Crystal record: NdOs2Al2B (P4/mmm)

NdOs2Al2B was built from LaOs2Al2B (P4/mmm) by replacing La by Nd.

The geometry is from PBEsol (our DFT code, 420 eV cutoff) under symmetry constraints. Values from the hybrid HSE06 (our DFT code) and the machine-learned potential PET-OMat-S follow a separate relaxation.

Computing times, on virtual CPUs of a shared AMD EPYC server
Method | k-points | One run
PBEsol (our DFT code) | 9×9×7 | 2 min on 1 CPU
r2SCAN (VASP) | 9×9×7 | not given
HSE06 (our DFT code) | 7×7×6 | 3.3 min on 8 CPUs
PET-OMat-S | n/a | under 1 s on 1 CPU
One run is the wall time to compute the 6-atom cell from scratch, at fixed geometry with those k-points, plus any analysis of its bands, orbitals and charges, which differs between methods.

PBEsol: Without U the 4f levels lie too near the Fermi level. HSE06: An open 4f shell can settle in one of several states, which need not be the lowest. HSE06 tends to make a metal's bands too wide and its moments too large, so a GGA is often nearer to measurement. The density of states is a broadened average over interpolated bands, and can be 20% or more from the value at the Fermi level itself. Bulk NdOs2Al2B was computed with parallel spins. At its relaxed geometry under PBEsol, the lower of two antiparallel starts ends within 15 meV per magnetic atom, so the true order is left open.

The crystal is tetragonal (P4/mmm). Its primitive cell in extended XYZ format, in Å:
6
Lattice="4.1866 0 0 0 4.1866 0 0 0 5.5232" pbc="T T T"
B 0 0 2.762
Al 2.093 2.093 1.309
Al 2.093 2.093 4.214
Nd 0 0 0
Os 0 2.093 2.762
Os 2.093 0 2.762

Property | Method and value
Formation energy (eV/atom) | PBEsol gives −0.468, PET-OMat-S gives −0.526
Spin moment per atom (μB) | PBEsol gives 0.55, HSE06 gives 0.58
Volume per atom (Å³) | PBEsol gives 16.14, HSE06 gives 16.51, PET-OMat-S gives 16.65
Bulk modulus (GPa) | PET-OMat-S gives 149
Density of states at E_F (states/eV per atom) | PBEsol gives 1.59, HSE06 gives 0.82

It has no band gap in PBEsol, and the states at the Fermi level are mainly Nd f. It has none in HSE06 either. In VASP, PBEsol converged to another spin state.

At 0 K, PET-OMat-S finds no imaginary vibration in a supercell of 48 atoms.